Relaxed structures: Hf3BN2

In Hf3BN2, every B atom was replaced by C, Al or Ga. Each began in the structure of Hf3BN2, and the atoms and the lattice relaxed within its symmetry.

Hf3BN2 (Immm), relaxed in HISS+SOC:
{"group": "Immm", "cell": {"a": 3.262, "b": 4.598, "c": 9.799}, "sites": [["B", "2d", 0, 0.5, 0], ["Hf", "2a", 0, 0, 0], ["Hf", "4i", 0, 0, 0.3323], ["N", "4j", 0, 0.5, 0.3343]]}

Hf3CN2 (Immm), relaxed in HISS+SOC:
{"group": "Immm", "cell": {"a": 3.218, "b": 4.542, "c": 9.665}, "sites": [["C", "2d", 0, 0.5, 0], ["Hf", "2a", 0, 0, 0], ["Hf", "4i", 0, 0, 0.3369], ["N", "4j", 0, 0.5, 0.3338]]}

Hf3AlN2 (Immm), unstable to distortion according to a learned potential, relaxed in r2SCAN:
{"group": "Immm", "cell": {"a": 3.181, "b": 5.273, "c": 10.606}, "sites": [["Al", "2d", 0, 0.5, 0], ["Hf", "2a", 0, 0, 0], ["Hf", "4i", 0, 0, 0.2924], ["N", "4j", 0, 0.5, 0.3433]]}

Hf3AlN2 (Immm), unstable to distortion according to a learned potential, relaxed in HISS+SOC:
{"group": "Immm", "cell": {"a": 3.18, "b": 5.233, "c": 10.543}, "sites": [["Al", "2d", 0, 0.5, 0], ["Hf", "2a", 0, 0, 0], ["Hf", "4i", 0, 0, 0.2944], ["N", "4j", 0, 0.5, 0.3424]]}

Hf3GaN2 (Immm), unstable to distortion according to a learned potential, relaxed in r2SCAN:
{"group": "Immm", "cell": {"a": 3.229, "b": 5.077, "c": 10.467}, "sites": [["Ga", "2d", 0, 0.5, 0], ["Hf", "2a", 0, 0, 0], ["Hf", "4i", 0, 0, 0.3006], ["N", "4j", 0, 0.5, 0.3393]]}

Hf3GaN2 (Immm), unstable to distortion according to a learned potential, relaxed in PBEsol:
{"group": "Immm", "cell": {"a": 3.212, "b": 5.023, "c": 10.431}, "sites": [["Ga", "2d", 0, 0.5, 0], ["Hf", "2a", 0, 0, 0], ["Hf", "4i", 0, 0, 0.2997], ["N", "4j", 0, 0.5, 0.3397]]}

Hf3GaN2 (Immm), unstable to distortion according to a learned potential, relaxed in HSE06:
{"group": "Immm", "cell": {"a": 3.221, "b": 5.108, "c": 10.476}, "sites": [["Ga", "2d", 0, 0.5, 0], ["Hf", "2a", 0, 0, 0], ["Hf", "4i", 0, 0, 0.2995], ["N", "4j", 0, 0.5, 0.3396]]}

Hf3GaN2 (Immm), unstable to distortion according to a learned potential, relaxed in HISS+SOC:
{"group": "Immm", "cell": {"a": 3.212, "b": 5.088, "c": 10.434}, "sites": [["Ga", "2d", 0, 0.5, 0], ["Hf", "2a", 0, 0, 0], ["Hf", "4i", 0, 0, 0.3006], ["N", "4j", 0, 0.5, 0.339]]}

Hf3CN2 (Immm), held on the lattice of Hf3BN2, relaxed in r2SCAN:
{"group": "Immm", "cell": {"a": 3.273, "b": 4.606, "c": 9.823}, "sites": [["C", "2d", 0, 0.5, 0], ["Hf", "2a", 0, 0, 0], ["Hf", "4i", 0, 0, 0.3375], ["N", "4j", 0, 0.5, 0.3342]]}

Hf3CN2 (Immm), held on the lattice of Hf3BN2, relaxed in PBEsol:
{"group": "Immm", "cell": {"a": 3.254, "b": 4.576, "c": 9.757}, "sites": [["C", "2d", 0, 0.5, 0], ["Hf", "2a", 0, 0, 0], ["Hf", "4i", 0, 0, 0.3365], ["N", "4j", 0, 0.5, 0.3341]]}

Hf3CN2 (Immm), held on the lattice of Hf3BN2, relaxed in HISS+SOC:
{"group": "Immm", "cell": {"a": 3.262, "b": 4.598, "c": 9.798}, "sites": [["C", "2d", 0, 0.5, 0], ["Hf", "2a", 0, 0, 0], ["Hf", "4i", 0, 0, 0.3377], ["N", "4j", 0, 0.5, 0.334]]}
